Relaxed structures: Hf2IrAgSn2

One point defect at a time was put into Hf2IrAgSn2: Ir-on-Hf antisite (10-fold site); Hf interstitial. The perfect cell has 24 atoms. Its lattice was held, and the atoms relaxed.

A neutral Ir-on-Hf antisite (10-fold site) in Hf2IrAgSn2 (R3m), 24-atom cell, spin-polarized, relaxed in LDA (VASP):
{"group": "R3m", "cell": {"a": 8.908, "c": 21.746}, "sites": [["Ag", "3a", 0, 0, 0.3736], ["Ag", "9b", 0.0007, 0.5004, 0.3768], ["Hf", "3a", 0, 0, 0.755], ["Hf", "9b", 0.0043, 0.5022, 0.2482], ["Hf", "9b", 0.1672, 0.3344, 0.0874], ["Ir", "3a", 0, 0, 0.2277], ["Ir", "3a", 0, 0, 0.875], ["Ir", "9b", 0.0013, 0.5006, 0.8738], ["Sn", "3a", 0, 0, 0.5024], ["Sn", "3a", 0, 0, 0.9997], ["Sn", "9b", 0.001, 0.5005, 0.5034], ["Sn", "9b", 0.0038, 0.5019, 0.9992]]}

A neutral Hf interstitial in Hf2IrAgSn2 (R3m), 24-atom cell, spin-polarized, relaxed in LDA (VASP):
{"group": "R3m", "cell": {"a": 8.908, "c": 21.746}, "sites": [["Ag", "3a", 0, 0, 0.3845], ["Ag", "9b", 0.1671, 0.3343, 0.7187], ["Hf", "3a", 0, 0, 0.1313], ["Hf", "3a", 0, 0, 0.2626], ["Hf", "3a", 0, 0, 0.7628], ["Hf", "9b", 0.0033, 0.5016, 0.2564], ["Hf", "9b", 0.1752, 0.3505, 0.0972], ["Ir", "3a", 0, 0, 0.8829], ["Ir", "9b", 0.0009, 0.5005, 0.8834], ["Sn", "3a", 0, 0, 0.004], ["Sn", "3a", 0, 0, 0.5146], ["Sn", "9b", 0.0071, 0.5035, 0.5137], ["Sn", "9b", 0.169, 0.338, 0.3416]]}
